Relaxed structures: Pt2GeSi

One point defect at a time was put into Pt2GeSi: Si vacancy (site 1 of 2); Ge vacancy (site 1 of 2); Pt vacancy (site 2 of 4). The perfect cell has 32 atoms. Its lattice was held, and the atoms relaxed.

Pt2GeSi (Pmc21), relaxed in r2SCAN:
{"group": "Pmc2_1", "cell": {"a": 3.649, "b": 12.105, "c": 5.708}, "sites": [["Ge", "2a", 0, 0.3315, 0.3148], ["Ge", "2b", 0.5, 0.0844, 0.1842], ["Pt", "2a", 0, 0.03, 0.5114], ["Pt", "2a", 0, 0.4743, 0.0023], ["Pt", "2b", 0.5, 0.2217, 0.5058], ["Pt", "2b", 0.5, 0.2791, 0.9843], ["Si", "2a", 0, 0.1672, 0.8166], ["Si", "2b", 0.5, 0.418, 0.6807]]}

Pt2GeSi (Pmc21), relaxed in PBEsol:
{"group": "Pmc2_1", "cell": {"a": 3.645, "b": 12.029, "c": 5.672}, "sites": [["Ge", "2a", 0, 0.3308, 0.3163], ["Ge", "2b", 0.5, 0.0839, 0.1828], ["Pt", "2a", 0, 0.0307, 0.5072], ["Pt", "2a", 0, 0.4729, 0.9975], ["Pt", "2b", 0.5, 0.2207, 0.5097], ["Pt", "2b", 0.5, 0.2802, 0.9885], ["Si", "2a", 0, 0.1678, 0.8179], ["Si", "2b", 0.5, 0.4191, 0.6801]]}

A neutral Si vacancy (site 1 of 2) in Pt2GeSi (Pmc21), 32-atom cell, relaxed in r2SCAN:
31
Lattice="-3.6489 0 -5.708 3.6489 0 -5.708 0 -12.105 0" pbc="T T T"
Ge 0 -4.013 -10.366
Pt 0 -5.767 -8.596
Pt 0 -11.806 -8.546
Pt -1.813 -3.368 -8.484
Pt 1.813 -3.368 -8.484
Ge 0 -8.155 -7.564
Si 0 -1.964 -7.532
Si -1.828 -5.054 -6.76
Si 1.828 -5.054 -6.76
Ge -1.873 -11.021 -6.655
Ge 1.873 -11.021 -6.655
Pt 0 -6.304 -5.759
Pt -1.705 -8.679 -5.673
Pt 1.705 -8.679 -5.673
Pt -1.813 -2.692 -5.741
Pt 1.813 -2.692 -5.741
Pt 0 -0.358 -5.731
Si 0 -10.074 -4.633
Ge 0 -4.016 -4.637
Si -1.82 -7.125 -3.873
Si 1.82 -7.125 -3.873
Ge -1.869 -0.95 -3.95
Ge 1.869 -0.95 -3.95
Pt 0 -11.772 -2.914
Pt -1.766 -9.432 -2.892
Pt 1.766 -9.432 -2.892
Pt 0 -5.778 -2.879
Si 0 -2.017 -1.84
Ge 0 -8.172 -1.683
Pt 0 -0.413 -0.105
Pt 0 -6.36 -0.022

A neutral Si vacancy (site 1 of 2) in Pt2GeSi (Pmc21), 32-atom cell, relaxed in PBEsol:
31
Lattice="-3.6451 0 -5.6717 3.6451 0 -5.6717 0 -12.0286 0" pbc="T T T"
Pt 0 -6.342 -11.335
Ge 0 -3.981 -10.311
Pt 0 -11.694 -8.485
Pt 0 -5.709 -8.512
Pt -1.809 -3.357 -8.453
Pt 1.809 -3.357 -8.453
Ge 0 -8.109 -7.516
Si 0 -1.954 -7.495
Si -1.826 -5.038 -6.714
Si 1.826 -5.038 -6.714
Ge -1.874 -10.959 -6.61
Ge 1.874 -10.959 -6.61
Pt 0 -6.286 -5.689
Pt -1.809 -2.666 -5.726
Pt 1.809 -2.666 -5.726
Pt 0 -0.364 -5.681
Pt -1.717 -8.621 -5.649
Pt 1.717 -8.621 -5.649
Si 0 -10.006 -4.614
Ge 0 -3.981 -4.615
Ge -1.871 -0.938 -3.914
Ge 1.871 -0.938 -3.914
Si -1.818 -7.063 -3.846
Si 1.818 -7.063 -3.846
Pt 0 -11.69 -2.877
Pt -1.774 -9.383 -2.893
Pt 1.774 -9.383 -2.893
Pt 0 -5.72 -2.832
Si 0 -2.016 -1.837
Ge 0 -8.128 -1.691
Pt 0 -0.422 -0.086

A neutral Ge vacancy (site 1 of 2) in Pt2GeSi (Pmc21), 32-atom cell, relaxed in r2SCAN:
31
Lattice="-3.6489 0 -5.708 3.6489 0 -5.708 0 -12.105 0" pbc="T T T"
Si 0.013 -10.164 -10.379
Ge 0.045 -3.937 -10.317
Pt -0.001 -11.778 -8.597
Pt 0.001 -5.746 -8.58
Pt -1.824 -3.38 -8.498
Pt 1.824 -3.366 -8.447
Si 0.038 -1.962 -7.59
Ge 0.013 -8.092 -7.489
Ge -1.824 -11.162 -6.785
Ge 1.824 -11.164 -6.824
Si -1.824 -4.985 -6.705
Si 1.824 -5.031 -6.735
Pt -0.007 -6.344 -5.718
Pt -1.824 -2.678 -5.744
Pt 1.824 -2.692 -5.723
Pt 0.007 -0.363 -5.744
Pt 1.824 -8.762 -5.606
Pt -1.824 -8.746 -5.626
Si -0.013 -10.164 -4.671
Ge -0.045 -3.937 -4.609
Si -1.824 -7.053 -3.895
Si 1.824 -7.045 -3.899
Ge 1.824 -1.002 -3.916
Pt 0.001 -11.778 -2.889
Pt -1.824 -9.445 -2.896
Pt 1.824 -9.383 -2.871
Pt -0.001 -5.746 -2.872
Si -0.038 -1.962 -1.882
Ge -0.013 -8.092 -1.781
Pt 0.007 -6.344 -0.01
Pt -0.007 -0.363 -0.036

A neutral Ge vacancy (site 1 of 2) in Pt2GeSi (Pmc21), 32-atom cell, relaxed in PBEsol:
31
Lattice="-3.6451 0 -5.6717 3.6451 0 -5.6717 0 -12.0286 0" pbc="T T T"
Pt 0.008 -6.321 -11.327
Si 0.012 -10.088 -10.319
Ge 0.046 -3.905 -10.261
Pt 0.015 -11.701 -8.531
Pt -0.003 -5.693 -8.498
Pt -1.823 -3.368 -8.461
Pt 1.823 -3.357 -8.413
Ge 0.012 -8.052 -7.45
Si 0.041 -1.959 -7.543
Ge 1.823 -11.099 -6.761
Ge -1.823 -11.097 -6.743
Si -1.823 -4.966 -6.661
Si 1.823 -5.013 -6.688
Pt -0.008 -6.321 -5.656
Pt 1.823 -2.663 -5.704
Pt -1.823 -2.636 -5.725
Pt 0 -0.369 -5.686
Pt -1.823 -8.679 -5.612
Pt 1.823 -8.691 -5.595
Si -0.012 -10.088 -4.647
Ge -0.046 -3.905 -4.59
Si -1.823 -6.995 -3.865
Si 1.823 -6.987 -3.872
Ge 1.823 -0.986 -3.881
Pt -0.015 -11.701 -2.86
Pt -1.823 -9.396 -2.898
Pt 1.823 -9.343 -2.88
Pt 0.003 -5.693 -2.826
Si -0.041 -1.959 -1.871
Ge -0.012 -8.052 -1.779
Pt 0 -0.369 -0.014

A neutral Pt vacancy (site 2 of 4) in Pt2GeSi (Pmc21), 32-atom cell, relaxed in r2SCAN:
31
Lattice="-3.6489 0 -5.708 3.6489 0 -5.708 0 -12.105 0" pbc="T T T"
Pt 0 -0.262 -11.401
Si 0 -10.147 -10.293
Ge 0 -4.006 -10.348
Pt 0 -5.782 -8.586
Pt -1.812 -3.424 -8.439
Pt 1.812 -3.424 -8.439
Si 0 -1.885 -7.645
Ge 0 -8.115 -7.496
Ge -1.798 -11.124 -6.824
Ge 1.798 -11.124 -6.824
Si -1.825 -5.042 -6.719
Si 1.825 -5.042 -6.719
Pt 0 -0.363 -5.842
Pt -1.816 -8.727 -5.651
Pt 1.816 -8.727 -5.651
Pt 0 -6.318 -5.722
Pt -1.841 -2.634 -5.704
Pt 1.841 -2.634 -5.704
Si 0 -10.135 -4.677
Ge 0 -3.934 -4.602
Si -1.825 -7.07 -3.898
Si 1.825 -7.07 -3.898
Ge -2.009 -0.951 -3.834
Ge 2.009 -0.951 -3.834
Pt 0 -11.832 -2.928
Pt -1.851 -9.46 -2.936
Pt 1.851 -9.46 -2.936
Pt 0 -5.785 -2.895
Ge 0 -8.13 -1.784
Si 0 -2.04 -1.793
Pt 0 -6.348 -0.027

A neutral Pt vacancy (site 2 of 4) in Pt2GeSi (Pmc21), 32-atom cell, relaxed in PBEsol:
31
Lattice="-3.6451 0 -5.6717 3.6451 0 -5.6717 0 -12.0286 0" pbc="T T T"
Pt 0 -6.327 -11.342
Pt 0 -0.282 -11.34
Ge 0 -3.969 -10.291
Si 0 -10.088 -10.236
Pt 0 -5.725 -8.505
Pt -1.806 -3.408 -8.409
Pt 1.806 -3.408 -8.409
Si 0 -1.899 -7.563
Ge 0 -8.073 -7.459
Ge -1.787 -11.063 -6.778
Ge 1.787 -11.063 -6.778
Si -1.823 -5.024 -6.676
Si 1.823 -5.024 -6.676
Pt 0 -0.366 -5.759
Pt 0 -6.3 -5.66
Pt -1.834 -2.605 -5.687
Pt 1.834 -2.605 -5.687
Pt -1.817 -8.665 -5.633
Pt 1.817 -8.665 -5.633
Si 0 -10.06 -4.658
Ge 0 -3.903 -4.581
Si -1.823 -7.011 -3.871
Si 1.823 -7.011 -3.871
Ge -2.021 -0.923 -3.794
Ge 2.021 -0.923 -3.794
Pt 0 -11.744 -2.895
Pt -1.844 -9.41 -2.935
Pt 1.844 -9.41 -2.935
Pt 0 -5.728 -2.846
Ge 0 -8.086 -1.783
Si 0 -2.034 -1.805
